Relaxed structures: MgCd3Te4

In MgCd3Te4, every Te atom was replaced by S or Se. Each began in the structure of MgCd3Te4, and the atoms and the lattice relaxed within its symmetry.

MgCd3Te4 (R3m), relaxed in HSE06 (VASP):
{"group": "R3m", "cell": {"a": 4.625, "c": 45.232}, "sites": [["Cd", "3a", 0, 0, 0.5008], ["Cd", "3a", 0, 0, 0.75], ["Cd", "3a", 0, 0, 0.9994], ["Mg", "3a", 0, 0, 0.2496], ["Te", "3a", 0, 0, 0.0622], ["Te", "3a", 0, 0, 0.3114], ["Te", "3a", 0, 0, 0.5637], ["Te", "3a", 0, 0, 0.8128]]}

MgCd3Te4 (R3m), relaxed in vdW-DF-C09 (SIESTA):
{"group": "R3m", "cell": {"a": 4.604, "c": 44.972}, "sites": [["Cd", "3a", 0, 0, 0.0002], ["Cd", "3a", 0, 0, 0.25], ["Cd", "3a", 0, 0, 0.4996], ["Mg", "3a", 0, 0, 0.7504], ["Te", "3a", 0, 0, 0.1873], ["Te", "3a", 0, 0, 0.4367], ["Te", "3a", 0, 0, 0.6881], ["Te", "3a", 0, 0, 0.9376]]}

MgCd3S4 (R3m), relaxed in vdW-DF-C09 (SIESTA):
{"group": "R3m", "cell": {"a": 4.114, "c": 40.224}, "sites": [["Cd", "3a", 0, 0, 0.5015], ["Cd", "3a", 0, 0, 0.75], ["Cd", "3a", 0, 0, 0.999], ["Mg", "3a", 0, 0, 0.2494], ["S", "3a", 0, 0, 0.0619], ["S", "3a", 0, 0, 0.3105], ["S", "3a", 0, 0, 0.5647], ["S", "3a", 0, 0, 0.813]]}

MgCd3Se4 (R3m), relaxed in vdW-DF-C09 (SIESTA):
{"group": "R3m", "cell": {"a": 4.301, "c": 42.052}, "sites": [["Cd", "3a", 0, 0, 0.0008], ["Cd", "3a", 0, 0, 0.25], ["Cd", "3a", 0, 0, 0.4988], ["Mg", "3a", 0, 0, 0.7506], ["Se", "3a", 0, 0, 0.187], ["Se", "3a", 0, 0, 0.4357], ["Se", "3a", 0, 0, 0.6892], ["Se", "3a", 0, 0, 0.9379]]}
